Relaxed structures: MgLaSn

One point defect at a time was put into MgLaSn: Sn vacancy (next to 3 La and 6 Mg); La vacancy; Sn interstitial. The perfect cell has 27 atoms. Its lattice was held, and the atoms relaxed.

MgLaSn (P31m), relaxed in r2SCAN:
{"group": "P31m", "cell": {"a": 7.966, "c": 4.674}, "sites": [["La", "3c", 0, 0.407, 0.9999], ["Mg", "3c", 0, 0.7591, 0.5], ["Sn", "1a", 0, 0, 0.9999], ["Sn", "2b", "1/3", "2/3", 0.5001]]}

MgLaSn (started in P31m), relaxed in PBEsol:
{"group": "P-62m", "cell": {"a": 7.871, "c": 4.617}, "sites": [["La", "3f", 0, 0.4081, 0], ["Mg", "3g", 0, 0.7563, 0.5], ["Sn", "1a", 0, 0, 0], ["Sn", "2d", "1/3", "2/3", 0.5]]}

A neutral Sn vacancy (next to 3 La and 6 Mg) in MgLaSn (P31m), 27-atom cell, relaxed in r2SCAN:
{"group": "R3m", "cell": {"a": 13.798, "c": 14.021}, "sites": [["La", "9b", 0.1951, 0.3903, 0.9988], ["La", "9b", 0.1962, 0.3924, 0.3338], ["La", "9b", 0.2019, 0.4037, 0.6672], ["Mg", "9b", 0.0783, 0.1566, 0.1551], ["Mg", "9b", 0.0783, 0.1567, 0.8446], ["Mg", "9b", 0.0805, 0.161, 0.5006], ["Sn", "3a", 0, 0, 0.3319], ["Sn", "3a", 0, 0, 0.6679], ["Sn", "18c", 0.0003, 0.3326, 0.5]]}

A neutral Sn vacancy (next to 3 La and 6 Mg) in MgLaSn (P31m), 27-atom cell, relaxed in PBEsol:
{"group": "R3m", "cell": {"a": 13.633, "c": 13.85}, "sites": [["La", "9b", 0.1958, 0.3915, 0.9986], ["La", "9b", 0.1959, 0.3918, 0.3337], ["La", "9b", 0.1988, 0.3976, 0.6675], ["Mg", "9b", 0.0787, 0.1574, 0.8476], ["Mg", "9b", 0.0788, 0.1575, 0.1524], ["Mg", "9b", 0.0809, 0.1617, 0.5003], ["Sn", "3a", 0, 0, 0.3304], ["Sn", "3a", 0, 0, 0.6695], ["Sn", "18c", 0.0007, 0.3339, 0.1667]]}

A neutral La vacancy in MgLaSn (P31m), 27-atom cell, relaxed in r2SCAN:
26
Lattice="3.9832 -6.8991 -4.6736 -7.9664 0 -4.6736 3.9832 6.8991 -4.6736" pbc="T T T"
Mg -1.865 0 -11.696
La -1.604 -2.882 -9.348
Sn 0.006 0 -9.347
La 3.279 0 -9.308
La -1.604 2.882 -9.348
Mg -3.018 -5.191 -7.045
Sn -0.007 -4.585 -6.988
Sn -3.979 -2.302 -7.029
Sn 3.975 -2.32 -7.013
Mg 0.949 -1.657 -6.987
Mg -2.004 0 -6.975
Mg 0.949 1.657 -6.987
Sn -3.979 2.302 -7.029
Sn 3.975 2.32 -7.013
Sn -0.007 4.585 -6.988
Mg -3.018 5.191 -7.045
La 2.367 -4.102 -4.672
La -1.678 -2.809 -4.675
Sn -7.902 0 -4.698
La 3.273 0 -4.721
La -1.678 2.809 -4.675
La 2.367 4.102 -4.672
Sn 0.007 0 -4.639
Mg -1.995 0 -2.36
Mg 0.987 -1.692 -2.326
Mg 0.987 1.692 -2.326

A neutral La vacancy in MgLaSn (P31m), 27-atom cell, relaxed in PBEsol:
26
Lattice="3.9356 -6.8166 -4.6166 -7.8711 0 -4.6166 3.9356 6.8166 -4.6166" pbc="T T T"
Mg 0.962 -1.691 -11.565
Mg -1.879 0 -11.55
Mg 0.962 1.691 -11.565
La -1.599 -2.839 -9.225
Sn 0.009 0 -9.224
La 3.251 0 -9.211
La -1.599 2.839 -9.225
Sn 0.001 -4.542 -6.921
Sn -3.941 -2.27 -6.928
Sn 3.928 -2.28 -6.926
Mg 0.951 -1.661 -6.905
Mg -1.992 0 -6.882
Mg 0.951 1.661 -6.905
Sn -3.941 2.27 -6.928
Sn 3.928 2.28 -6.926
Sn 0.001 4.542 -6.921
La 2.339 -4.048 -4.616
La -1.646 -2.798 -4.625
Sn -7.808 0 -4.638
Sn 0.003 0 -4.597
La 3.232 0 -4.648
La -1.646 2.798 -4.625
La 2.339 4.048 -4.616
Mg 0.976 -1.687 -2.306
Mg -1.971 0 -2.339
Mg 0.976 1.687 -2.306

A neutral Sn interstitial in MgLaSn (P31m), 27-atom cell, relaxed in r2SCAN:
28
Lattice="3.9832 -6.8991 -4.6736 -7.9664 0 -4.6736 3.9832 6.8991 -4.6736" pbc="T T T"
Mg 0.116 0.201 -11.427
La 2.972 0.202 -9.663
La -1.311 2.675 -9.663
La -1.447 -2.507 -9.58
Sn -0.001 -0.002 -8.65
Mg 5.531 0.068 -7.565
Mg -2.707 4.824 -7.565
Sn -2.56 -4.434 -7.191
Sn 4.018 2.455 -7.19
Sn 0.117 4.708 -7.19
Sn 4.022 -2.251 -7.123
Mg 1.126 1.951 -7.076
Sn -3.961 2.358 -7.123
Sn 0.353 -4.367 -7.003
Sn -3.959 -1.877 -7.003
Mg 1.242 -1.64 -6.814
Mg -2.041 0.256 -6.814
La 3.415 0.127 -4.803
La -1.597 3.021 -4.803
La 2.357 4.083 -4.784
La -1.457 -2.524 -4.745
Sn 0.183 0.317 -4.71
La 2.686 -4.061 -4.593
La -4.86 0.295 -4.593
Mg 1.104 -1.609 -2.461
Mg -1.945 0.152 -2.461
Mg 1.032 1.787 -2.347
Sn -0.072 -0.124 -0.318

A neutral Sn interstitial in MgLaSn (P31m), 27-atom cell, relaxed in PBEsol:
28
Lattice="3.9356 -6.8166 -4.6166 -7.8711 0 -4.6166 3.9356 6.8166 -4.6166" pbc="T T T"
Mg 0.085 0.148 -11.25
La 2.93 0.195 -9.538
La -1.296 2.635 -9.538
La -1.437 -2.488 -9.443
Sn -0.006 -0.01 -8.512
Mg 5.459 0.069 -7.519
Mg -2.67 4.762 -7.519
Sn -2.553 -4.422 -7.106
Sn 3.985 2.435 -7.106
Sn 0.117 4.669 -7.106
Sn 3.982 -2.234 -7.038
Mg 1.131 1.958 -7
Sn -3.925 2.331 -7.038
Sn 0.332 -4.317 -6.915
Sn -3.905 -1.871 -6.915
Mg 1.237 -1.631 -6.694
Mg -2.031 0.256 -6.694
La 3.404 0.127 -4.755
La -1.592 3.012 -4.755
La -1.435 -2.486 -4.695
Sn 0.194 0.335 -4.662
La 2.327 4.03 -4.729
La 2.647 -3.997 -4.543
La -4.785 0.294 -4.543
Mg 1.091 -1.595 -2.445
Mg -1.927 0.147 -2.445
Mg 1.033 1.788 -2.314
Sn -0.06 -0.104 -0.303
